Computed properties of MgAgCd2Te4 (Ama2)

This crystal was built from MgAgZn2Se4 (I-42m) by rearranging the Zn and Ag atoms into a pattern of space group Ama2, then replacing Se by Te, then replacing Zn by Cd.

Structure relaxed by r2SCAN in our DFT code. Relaxed separately: the hybrid HSE06 (our DFT code) and PBEsol (our DFT code).

Computing times, on virtual CPUs of a shared AMD EPYC server
Method | k-points | One run
r2SCAN (our DFT code) | 4×4×4 | 2.2 min on 2 CPUs
PBEsol (our DFT code) | 4×4×4 | 85 s on 2 CPUs
r2SCAN+SOC (our DFT code) | 4×4×4 | 3.8 min on 8 CPUs
HSE06 (our DFT code) | 4×4×4 | 2.3 min on 12 CPUs
HSEsol (our DFT code) | 4×4×4 | 1.9 min on 12 CPUs
One run is the wall time to compute the 16-atom cell from scratch, at fixed geometry with those k-points, plus any analysis of its bands, orbitals and charges, which differs between methods.

HSE06 tends to make a metal's bands too wide and its moments too large, so a GGA is often nearer to measurement. The density of states is a broadened average over interpolated bands, and can be 20% or more from the value at the Fermi level itself.

The crystal is orthorhombic (Ama2). Its primitive cell in POSCAR format:
MgAgCd2Te4
1.0
-3.2434 3.2434 6.5182
3.2434 -3.2434 6.5182
6.4129 6.4129 0
Mg Cd Ag Te
2 4 2 8
Direct
0.499 0.4996 0
0.9996 0.999 0.5
0.9958 0.4958 0.25
0.9958 0.4958 0.75
0.9987 0.0018 0
0.5018 0.4987 0.5
0.5036 0.0036 0.75
0.5036 0.0036 0.25
0.1273 0.6237 0
0.6254 0.1215 0.5
0.1319 0.1203 0.2526
0.6203 0.6319 0.7526
0.6215 0.1254 0
0.1237 0.6273 0.5
0.6203 0.6319 0.2474
0.1319 0.1203 0.7474

Property | r2SCAN | HSE06 | PBEsol
Formation energy (eV/atom) | −0.497 | −0.501 | −0.335
Volume per atom (Å³) | 33.89 | 34.00 | 32.88
Bulk modulus (GPa) | 40 | n/a | 41
Density of states within 0.4 eV of E_F (states/eV per atom) | 0.46 | 0.42 | 0.45
Shear modulus (GPa) | 9 | n/a | 9
Debye temperature from elasticity (K) | 136 | n/a | 134

It has no band gap in r2SCAN, and the states at the Fermi level are mainly Te p. It has none in HSE06 or HSEsol either. Local-orbital LDA in the program CP2K has no result, as its relaxation didn't settle in 14 steps.

At 0 K, PBEsol finds no imaginary vibration at the zone centre.